Relaxed structures: Na4HF3

In Na4HF3, one Na atom in 16 (next to 4 F and 2 H) was replaced by Li or Ca. All runs used one cell of 32 atoms, in which the atoms and the lattice relaxed.

Na4HF3 (Pm-3m), relaxed in r2SCAN:
{"group": "Pm-3m", "cell": {"a": 4.63}, "sites": [["F", "3d", 0, 0, 0.5], ["H", "1b", 0.5, 0.5, 0.5], ["Na", "1a", 0, 0, 0], ["Na", "3c", 0, 0.5, 0.5]]}

Na4HF3 (Pm-3m), relaxed in r2SCAN+D3(BJ)-ATM:
{"group": "Pm-3m", "cell": {"a": 4.605}, "sites": [["F", "3d", 0, 0, 0.5], ["H", "1b", 0.5, 0.5, 0.5], ["Na", "1a", 0, 0, 0], ["Na", "3c", 0, 0.5, 0.5]]}

Li substituting for Na (next to 4 F and 2 H) in Na4HF3 (Pm-3m), 1 in 16, relaxed in r2SCAN:
{"group": "I4/mmm", "cell": {"a": 9.189, "c": 9.221}, "sites": [["F", "8f", 0.25, 0.25, 0.25], ["F", "8i", 0, 0.2377, 0], ["F", "8j", 0, 0.2506, 0.5], ["H", "4d", 0, 0.5, 0.25], ["H", "4e", 0, 0, 0.242], ["Li", "2a", 0, 0, 0], ["Na", "2b", 0, 0, 0.5], ["Na", "4c", 0, 0.5, 0], ["Na", "8h", 0.248, 0.248, 0], ["Na", "16n", 0, 0.2474, 0.2482]]}

Li substituting for Na (next to 4 F and 2 H) in Na4HF3 (Pm-3m), 1 in 16, relaxed in PBEsol:
{"group": "I4/mmm", "cell": {"a": 9.242, "c": 9.281}, "sites": [["F", "8f", 0.25, 0.25, 0.25], ["F", "8i", 0, 0.2363, 0], ["F", "8j", 0, 0.251, 0.5], ["H", "4d", 0, 0.5, 0.25], ["H", "4e", 0, 0, 0.2426], ["Li", "2a", 0, 0, 0], ["Na", "2b", 0, 0, 0.5], ["Na", "4c", 0, 0.5, 0], ["Na", "8h", 0.2478, 0.2478, 0], ["Na", "16n", 0, 0.2471, 0.2481]]}

Li substituting for Na (next to 4 F and 2 H) in Na4HF3 (Pm-3m), 1 in 16, relaxed in r2SCAN+D3(BJ)-ATM:
{"group": "I4/mmm", "cell": {"a": 9.139, "c": 9.17}, "sites": [["F", "8f", 0.25, 0.25, 0.25], ["F", "8i", 0, 0.2377, 0], ["F", "8j", 0, 0.2505, 0.5], ["H", "4d", 0, 0.5, 0.25], ["H", "4e", 0, 0, 0.2417], ["Li", "2a", 0, 0, 0], ["Na", "2b", 0, 0, 0.5], ["Na", "4c", 0, 0.5, 0], ["Na", "8h", 0.2481, 0.2481, 0], ["Na", "16n", 0, 0.2474, 0.2482]]}

Ca substituting for Na (next to 4 F and 2 H) in Na4HF3 (Pm-3m), 1 in 16, spin-polarized, relaxed in r2SCAN (doubtful):
{"group": "I4/mmm", "cell": {"a": 9.425, "c": 9.45}, "sites": [["Ca", "2a", 0, 0, 0], ["F", "8f", 0.25, 0.25, 0.25], ["F", "8i", 0, 0.2404, 0], ["F", "8j", 0, 0.2507, 0.5], ["H", "4d", 0, 0.5, 0.25], ["H", "4e", 0, 0, 0.242], ["Na", "2b", 0, 0, 0.5], ["Na", "4c", 0, 0.5, 0], ["Na", "8h", 0.2454, 0.2454, 0.5], ["Na", "16n", 0, 0.254, 0.2553]]}

Ca substituting for Na (next to 4 F and 2 H) in Na4HF3 (Pm-3m), 1 in 16, spin-polarized, relaxed in PBEsol:
{"group": "I4/mmm", "cell": {"a": 9.471, "c": 9.521}, "sites": [["Ca", "2a", 0, 0, 0], ["F", "8f", 0.25, 0.25, 0.25], ["F", "8i", 0, 0.2374, 0], ["F", "8j", 0, 0.2508, 0.5], ["H", "4d", 0, 0.5, 0.25], ["H", "4e", 0, 0, 0.2415], ["Na", "2b", 0, 0, 0.5], ["Na", "4c", 0, 0.5, 0], ["Na", "8h", 0.2456, 0.2456, 0.5], ["Na", "16n", 0, 0.2536, 0.2554]]}

Ca substituting for Na (next to 4 F and 2 H) in Na4HF3 (Pm-3m), 1 in 16, spin-polarized, relaxed in r2SCAN+D3(BJ)-ATM:
{"group": "I4/mmm", "cell": {"a": 9.374, "c": 9.388}, "sites": [["Ca", "2a", 0, 0, 0], ["F", "8f", 0.25, 0.25, 0.25], ["F", "8i", 0, 0.2413, 0], ["F", "8j", 0, 0.2508, 0.5], ["H", "4d", 0, 0.5, 0.25], ["H", "4e", 0, 0, 0.2426], ["Na", "2b", 0, 0, 0.5], ["Na", "4c", 0, 0.5, 0], ["Na", "8h", 0.2454, 0.2454, 0.5], ["Na", "16n", 0, 0.2541, 0.2551]]}
